Trigonal B6P3AsSb2 from first principles

B6P3AsSb2 was built from Ga6P3AsSb2 (P3m1; itself made from GaP by substitution) by replacing Ga by B.

Method
We optimised the atoms and lattice with plane-wave r2SCAN in VASP, keeping the symmetry. We then ran G0W0@HSE06 (VASP) on the result. For comparison we relaxed it with PBEsol (VASP).

Computing times, on virtual CPUs of a shared Intel Xeon server
Method | k-points | One run
r2SCAN (VASP) | 8×8×2 | 2.2 min on 1 CPU
PBEsol (VASP) | 8×8×2 | 57 s on 1 CPU
r2SCAN+D4 (VASP) | 8×8×2 | 2.1 min on 2 CPUs
LMBJ (VASP) | 8×8×2 | 15 min on 1 CPU
r2SCANh (VASP) | 5×5×1 | 3.6 min on 2 CPUs
HSE06 (VASP) | 5×5×1 | 2.1 min on 16 CPUs
G0W0@HSE06 (VASP) | 5×5×1 | 22 min on 16 CPUs
evGW@r2SCAN (VASP) | 4×4×1 | 7.1 min on 12 CPUs
One run is the wall time to compute the 12-atom cell from scratch, at fixed geometry with those k-points, plus any analysis of its bands, orbitals and charges, which differs between methods. Semilocal runs correct the energies, forces and stresses of HSE06 (VASP) for a coarse k-mesh, and a single run's time leaves them out.

The G0W0@HSE06 k-mesh misses a band edge, which was reached by a step of 0.13 eV along the r2SCAN bands. Spin-orbit coupling is left out of the properties listed below, though the crystal holds Sb. The formation energy's elemental references include orthorhombic P.

Structure
The crystal is trigonal (P3m1). Its primitive cell in POSCAR format:
B6P3AsSb2
1.0
3.415 0 0
-1.7075 2.9575 0
0 0 16.7746
P B As Sb
3 6 1 2
Direct
0.3333 0.6667 0.302
0.6667 0.3333 0.4566
0 0 0.6111
0 0 0.9987
0.3333 0.6667 0.1874
0.6667 0.3333 0.3396
0 0 0.4939
0.3333 0.6667 0.6472
0.6667 0.3333 0.8363
0.6667 0.3333 0.9581
0 0 0.1347
0.3333 0.6667 0.7842

Properties
Property | Method and value
Band gap (eV) | r2SCAN gives 0.37, G0W0@HSE06 gives 0.99, PBEsol gives 0.09
Formation energy (eV/atom) | r2SCAN gives −0.012, PBEsol gives 0.037
Volume per atom (Å³) | r2SCAN gives 14.12, PBEsol gives 13.98
Bulk modulus (GPa) | r2SCAN gives 136, PBEsol gives 136

In r2SCAN the gap is indirect; the valence edge is mainly B p and Sb p. evGW@r2SCAN tends to overestimate gaps. The self-consistent evGW@r2SCAN in the program VASP gives a band gap of 0.87 eV.

Stability
At 0 K, PBEsol finds no imaginary vibration at the zone centre.